Relaxed structures: AgAu5In2

In AgAu5In2, every In atom was replaced by Zn, Ga, Cd or Sn. Each began in the structure of AgAu5In2, and the atoms and the lattice relaxed within its symmetry.

AgAu5In2 (I4/mmm), relaxed in SOGGA (VASP) (doubtful: the k-mesh, or the interpolation on it, may be too coarse):
{"group": "I4/mmm", "cell": {"a": 6.004, "c": 7.821}, "sites": [["Ag", "2b", 0, 0, 0.5], ["Au", "2a", 0, 0, 0], ["Au", "8f", 0.25, 0.25, 0.25], ["In", "4c", 0, 0.5, 0]]}

AgAu5In2 (I4/mmm), relaxed in r2SCAN+SOC (our DFT code) (doubtful: the k-mesh, or the interpolation on it, may be too coarse):
{"group": "I4/mmm", "cell": {"a": 6.105, "c": 7.841}, "sites": [["Ag", "2b", 0, 0, 0.5], ["Au", "2a", 0, 0, 0], ["Au", "8f", 0.25, 0.25, 0.25], ["In", "4c", 0, 0.5, 0]]}

AgAu5In2 (I4/mmm), relaxed in HISS (our DFT code) (doubtful: it relaxed to a cell whose proportions differ from the given one's by over 8%):
{"group": "I4/mmm", "cell": {"a": 5.959, "c": 8.248}, "sites": [["Ag", "2b", 0, 0, 0.5], ["Au", "2a", 0, 0, 0], ["Au", "8f", 0.25, 0.25, 0.25], ["In", "4c", 0, 0.5, 0]]}

AgAu5In2 (I4/mmm), relaxed in HSE06 (our DFT code) (doubtful: it relaxed to a cell whose proportions differ from the given one's by over 8%):
{"group": "I4/mmm", "cell": {"a": 5.97, "c": 8.281}, "sites": [["Ag", "2b", 0, 0, 0.5], ["Au", "2a", 0, 0, 0], ["Au", "8f", 0.25, 0.25, 0.25], ["In", "4c", 0, 0.5, 0]]}

AgAu5Zn2 (I4/mmm), relaxed in PBEsol (our DFT code):
{"group": "I4/mmm", "cell": {"a": 5.733, "c": 7.883}, "sites": [["Ag", "2b", 0, 0, 0.5], ["Au", "2a", 0, 0, 0], ["Au", "8f", 0.25, 0.25, 0.25], ["Zn", "4c", 0, 0.5, 0]]}

AgAu5Zn2 (I4/mmm), relaxed in SOGGA (VASP):
{"group": "I4/mmm", "cell": {"a": 5.706, "c": 7.836}, "sites": [["Ag", "2b", 0, 0, 0.5], ["Au", "2a", 0, 0, 0], ["Au", "8f", 0.25, 0.25, 0.25], ["Zn", "4c", 0, 0.5, 0]]}

AgAu5Zn2 (I4/mmm), relaxed in HISS (our DFT code):
{"group": "I4/mmm", "cell": {"a": 5.887, "c": 7.702}, "sites": [["Ag", "2b", 0, 0, 0.5], ["Au", "2a", 0, 0, 0], ["Au", "8f", 0.25, 0.25, 0.25], ["Zn", "4c", 0, 0.5, 0]]}

AgAu5Ga2 (I4/mmm), unstable to distortion according to a learned potential, relaxed in PBEsol (our DFT code):
{"group": "I4/mmm", "cell": {"a": 6.609, "c": 6.141}, "sites": [["Ag", "2b", 0, 0, 0.5], ["Au", "2a", 0, 0, 0], ["Au", "8f", 0.25, 0.25, 0.25], ["Ga", "4c", 0, 0.5, 0]]}

AgAu5Ga2 (I4/mmm), unstable to distortion according to a learned potential, relaxed in SOGGA (VASP):
{"group": "I4/mmm", "cell": {"a": 6.553, "c": 6.14}, "sites": [["Ag", "2b", 0, 0, 0.5], ["Au", "2a", 0, 0, 0], ["Au", "8f", 0.25, 0.25, 0.25], ["Ga", "4c", 0, 0.5, 0]]}

AgAu5Ga2 (I4/mmm), unstable to distortion according to a learned potential, relaxed in HISS (our DFT code) (doubtful: it relaxed to a cell whose proportions differ from the given one's by over 8%):
{"group": "I4/mmm", "cell": {"a": 6.461, "c": 6.545}, "sites": [["Ag", "2b", 0, 0, 0.5], ["Au", "2a", 0, 0, 0], ["Au", "8f", 0.25, 0.25, 0.25], ["Ga", "4c", 0, 0.5, 0]]}

AgAu5Ga2 (I4/mmm), unstable to distortion according to a learned potential, relaxed in HSE06 (our DFT code) (doubtful: it relaxed to a cell whose proportions differ from the given one's by over 8%):
{"group": "I4/mmm", "cell": {"a": 6.48, "c": 6.559}, "sites": [["Ag", "2b", 0, 0, 0.5], ["Au", "2a", 0, 0, 0], ["Au", "8f", 0.25, 0.25, 0.25], ["Ga", "4c", 0, 0.5, 0]]}

AgAu5Cd2 (I4/mmm), relaxed in SOGGA (VASP):
{"group": "I4/mmm", "cell": {"a": 5.801, "c": 8.185}, "sites": [["Ag", "2b", 0, 0, 0.5], ["Au", "2a", 0, 0, 0], ["Au", "8f", 0.25, 0.25, 0.25], ["Cd", "4c", 0, 0.5, 0]]}

AgAu5Cd2 (I4/mmm), relaxed in HISS (our DFT code):
{"group": "I4/mmm", "cell": {"a": 5.884, "c": 8.323}, "sites": [["Ag", "2b", 0, 0, 0.5], ["Au", "2a", 0, 0, 0], ["Au", "8f", 0.25, 0.25, 0.25], ["Cd", "4c", 0, 0.5, 0]]}

AgAu5Cd2 (I4/mmm), relaxed in HSE06 (our DFT code):
{"group": "I4/mmm", "cell": {"a": 5.881, "c": 8.374}, "sites": [["Ag", "2b", 0, 0, 0.5], ["Au", "2a", 0, 0, 0], ["Au", "8f", 0.25, 0.25, 0.25], ["Cd", "4c", 0, 0.5, 0]]}

AgAu5Sn2 (I4/mmm), unstable to distortion according to a learned potential, relaxed in PBEsol (our DFT code):
{"group": "I4/mmm", "cell": {"a": 6.007, "c": 8.182}, "sites": [["Ag", "2b", 0, 0, 0.5], ["Au", "2a", 0, 0, 0], ["Au", "8f", 0.25, 0.25, 0.25], ["Sn", "4c", 0, 0.5, 0]]}

AgAu5Sn2 (I4/mmm), unstable to distortion according to a learned potential, relaxed in SOGGA (VASP):
{"group": "I4/mmm", "cell": {"a": 5.965, "c": 8.148}, "sites": [["Ag", "2b", 0, 0, 0.5], ["Au", "2a", 0, 0, 0], ["Au", "8f", 0.25, 0.25, 0.25], ["Sn", "4c", 0, 0.5, 0]]}

AgAu5Sn2 (I4/mmm), unstable to distortion according to a learned potential, relaxed in r2SCAN+SOC (our DFT code):
{"group": "I4/mmm", "cell": {"a": 6.077, "c": 8.161}, "sites": [["Ag", "2b", 0, 0, 0.5], ["Au", "2a", 0, 0, 0], ["Au", "8f", 0.25, 0.25, 0.25], ["Sn", "4c", 0, 0.5, 0]]}

AgAu5Sn2 (I4/mmm), unstable to distortion according to a learned potential, relaxed in HISS (our DFT code):
{"group": "I4/mmm", "cell": {"a": 6.022, "c": 8.321}, "sites": [["Ag", "2b", 0, 0, 0.5], ["Au", "2a", 0, 0, 0], ["Au", "8f", 0.25, 0.25, 0.25], ["Sn", "4c", 0, 0.5, 0]]}

AgAu5Sn2 (I4/mmm), unstable to distortion according to a learned potential, relaxed in HSE06 (our DFT code):
{"group": "I4/mmm", "cell": {"a": 6.035, "c": 8.351}, "sites": [["Ag", "2b", 0, 0, 0.5], ["Au", "2a", 0, 0, 0], ["Au", "8f", 0.25, 0.25, 0.25], ["Sn", "4c", 0, 0.5, 0]]}

AgAu5Cd2 (I4/mmm), held on the lattice of AgAu5In2, relaxed in r2SCAN (our DFT code) (doubtful: the k-mesh, or the interpolation on it, may be too coarse):
{"group": "I4/mmm", "cell": {"a": 6.138, "c": 7.821}, "sites": [["Ag", "2b", 0, 0, 0.5], ["Au", "2a", 0, 0, 0], ["Au", "8f", 0.25, 0.25, 0.25], ["Cd", "4c", 0, 0.5, 0]]}

AgAu5Cd2 (I4/mmm), held on the lattice of AgAu5In2, relaxed in PBEsol (our DFT code) (doubtful: the k-mesh, or the interpolation on it, may be too coarse):
{"group": "I4/mmm", "cell": {"a": 6.052, "c": 7.823}, "sites": [["Ag", "2b", 0, 0, 0.5], ["Au", "2a", 0, 0, 0], ["Au", "8f", 0.25, 0.25, 0.25], ["Cd", "4c", 0, 0.5, 0]]}

AgAu5Cd2 (I4/mmm), held on the lattice of AgAu5In2, relaxed in SOGGA (VASP) (doubtful: the k-mesh, or the interpolation on it, may be too coarse):
{"group": "I4/mmm", "cell": {"a": 6.005, "c": 7.82}, "sites": [["Ag", "2b", 0, 0, 0.5], ["Au", "2a", 0, 0, 0], ["Au", "8f", 0.25, 0.25, 0.25], ["Cd", "4c", 0, 0.5, 0]]}

AgAu5Cd2 (I4/mmm), held on the lattice of AgAu5In2, relaxed in HISS (our DFT code) (doubtful: it relaxed to a cell whose proportions differ from the given one's by over 8%):
{"group": "I4/mmm", "cell": {"a": 5.958, "c": 8.25}, "sites": [["Ag", "2b", 0, 0, 0.5], ["Au", "2a", 0, 0, 0], ["Au", "8f", 0.25, 0.25, 0.25], ["Cd", "4c", 0, 0.5, 0]]}

AgAu5Cd2 (I4/mmm), held on the lattice of AgAu5In2, relaxed in HSE06 (our DFT code) (doubtful: it relaxed to a cell whose proportions differ from the given one's by over 8%):
{"group": "I4/mmm", "cell": {"a": 5.973, "c": 8.273}, "sites": [["Ag", "2b", 0, 0, 0.5], ["Au", "2a", 0, 0, 0], ["Au", "8f", 0.25, 0.25, 0.25], ["Cd", "4c", 0, 0.5, 0]]}
